Relaxed structures: Se

A uniaxial stress strained pure Se along [11-20]. Positive strain is tensile. The atoms and the rest of the lattice relaxed, so that the only stress is the imposed one.

Se (P3121), +1.5% uniaxial strain along [11-20], relaxed in r2SCAN+D3(BJ) (VASP) (doubtful):
{"group": "C2", "cell": {"a": 7.424, "b": 4.382, "c": 5.012, "beta": 90.47}, "sites": [["Se", "2a", 0, 0.7751, 0], ["Se", "4c", 0.1138, 0.1124, 0.3337]]}

Se (P3121), +1.5% uniaxial strain along [11-20], relaxed in rev-vdW-DF2 (VASP):
{"group": "C2", "cell": {"a": 7.091, "b": 4.174, "c": 5.15, "beta": 90.4}, "sites": [["Se", "2a", 0, 0.7561, 0], ["Se", "4c", 0.1234, 0.1219, 0.3335]]}

Se (P3121), +1.5% uniaxial strain along [11-20], relaxed in vdW-DF2 (SIESTA):
{"group": "C2", "cell": {"a": 7.752, "b": 4.577, "c": 5.301, "beta": 90.41}, "sites": [["Se", "2a", 0, 0.7713, 0], ["Se", "4c", 0.116, 0.1143, 0.3336]]}

Se (P3121), +3% uniaxial strain along [11-20], relaxed in r2SCAN+D3(BJ) (VASP) (doubtful):
{"group": "C2", "cell": {"a": 7.373, "b": 4.447, "c": 5.003, "beta": 90.96}, "sites": [["Se", "2a", 0, 0.7771, 0], ["Se", "4c", 0.1141, 0.1115, 0.3342]]}

Se (P3121), +3% uniaxial strain along [11-20], relaxed in rev-vdW-DF2 (VASP):
{"group": "C2", "cell": {"a": 7.059, "b": 4.236, "c": 5.135, "beta": 90.81}, "sites": [["Se", "2a", 0, 0.7585, 0], ["Se", "4c", 0.1235, 0.1208, 0.3337]]}

Se (P3121), +3% uniaxial strain along [11-20], relaxed in vdW-DF2 (SIESTA):
{"group": "C2", "cell": {"a": 7.703, "b": 4.645, "c": 5.291, "beta": 90.81}, "sites": [["Se", "2a", 0, 0.7737, 0], ["Se", "4c", 0.1163, 0.1132, 0.334]]}

Se (P3121), +4.5% uniaxial strain along [11-20], relaxed in r2SCAN+D3(BJ) (VASP) (doubtful):
{"group": "C2", "cell": {"a": 7.321, "b": 4.512, "c": 4.995, "beta": 91.45}, "sites": [["Se", "2a", 0, 0.779, 0], ["Se", "4c", 0.1143, 0.1105, 0.3347]]}

Se (P3121), +4.5% uniaxial strain along [11-20], relaxed in rev-vdW-DF2 (VASP):
{"group": "C2", "cell": {"a": 7.026, "b": 4.298, "c": 5.12, "beta": 91.23}, "sites": [["Se", "2a", 0, 0.7608, 0], ["Se", "4c", 0.1236, 0.1196, 0.3339]]}

Se (P3121), +4.5% uniaxial strain along [11-20], relaxed in LDA (Quantum ESPRESSO) (doubtful: it relaxed to a cell whose proportions differ from the given one's by over 8%):
{"group": "C2", "cell": {"a": 6.737, "b": 4.114, "c": 5.075, "beta": 91.16}, "sites": [["Se", "2a", 0, 0.7514, 0], ["Se", "4c", 0.1286, 0.1243, 0.3337]]}

Se (P3121), +4.5% uniaxial strain along [11-20], relaxed in vdW-DF2 (SIESTA):
{"group": "C2", "cell": {"a": 7.66, "b": 4.713, "c": 5.28, "beta": 91.18}, "sites": [["Se", "2a", 0, 0.7759, 0], ["Se", "4c", 0.1166, 0.112, 0.3343]]}

Se (P3121), +4.5% uniaxial strain along [11-20], other dimensions held, relaxed in r2SCAN+D3(BJ) (VASP) (doubtful):
{"group": "C2", "cell": {"a": 7.478, "b": 4.512, "c": 5.021, "beta": 90.0}, "sites": [["Se", "2a", 0, 0.7824, 0], ["Se", "4c", 0.1126, 0.1088, 0.3322]]}

Se (P3121), +4.5% uniaxial strain along [11-20], other dimensions held, relaxed in rev-vdW-DF2 (VASP):
{"group": "C2", "cell": {"a": 7.123, "b": 4.298, "c": 5.165, "beta": 90.0}, "sites": [["Se", "2a", 0, 0.7652, 0], ["Se", "4c", 0.1221, 0.1174, 0.3321]]}

Se (P3121), +4.5% uniaxial strain along [11-20], other dimensions held, relaxed in vdW-DF2 (SIESTA):
{"group": "C2", "cell": {"a": 7.811, "b": 4.713, "c": 5.31, "beta": 90.0}, "sites": [["Se", "2a", 0, 0.7788, 0], ["Se", "4c", 0.1147, 0.1106, 0.3323]]}
